Crystal record: SnHfNb2S8 (P3m1)

This crystal was built from SnZrNb2S8 (P3m1; itself made from SnS2 by substitution) by replacing Zr by Hf.

Method
Structure relaxed by PBE+D3(BJ) in a DFT program. Relaxed separately: r2SCAN+D3(BJ)-ATM.

Computing times, on virtual CPUs of a shared Intel Xeon (Granite Rapids) server
Method | k-points | One run
PBE+D3(BJ) | 10×10×1 | 71 s on 1 CPU
r2SCAN+D3(BJ)-ATM | 10×10×1 | 57 s on 1 CPU
One run is the wall time to compute the 12-atom cell from scratch, at fixed geometry with those k-points, plus any analysis of its bands, orbitals and charges, which differs between methods.

The density of states is a broadened average over interpolated bands, and can be 20% or more from the value at the Fermi level itself. The formation energy's elemental references include the S8 molecule.

Structure
The crystal is trigonal (P3m1). Its primitive cell in POSCAR format:
SnHfNb2S8
1.0
-1.744 3.0208 0
-1.744 -3.0208 0
0 0 23.0222
S Hf Nb Sn
8 1 2 1
Direct
0.3333 0.6667 0.0638
0.6667 0.3333 0.1881
0.3333 0.6667 0.3192
0.6667 0.3333 0.4382
0.3333 0.6667 0.5668
0.6667 0.3333 0.6827
0.3333 0.6667 0.8113
0.6667 0.3333 0.9299
0 0 0.2536
0 0 0.5025
0 0 0.747
0 0 0.9969

Properties
Formation energy (eV/atom): PBE+D3(BJ) gives −1.090, r2SCAN+D3(BJ)-ATM gives −1.209
Volume per atom (Å³): PBE+D3(BJ) gives 20.21, r2SCAN+D3(BJ)-ATM gives 21.23
Density of states within 0.4 eV of E_F (states/eV per atom): PBE+D3(BJ) gives 0.33, r2SCAN+D3(BJ)-ATM gives 0.33

It has no band gap in PBE+D3(BJ), and the states at the Fermi level are mainly Nb d.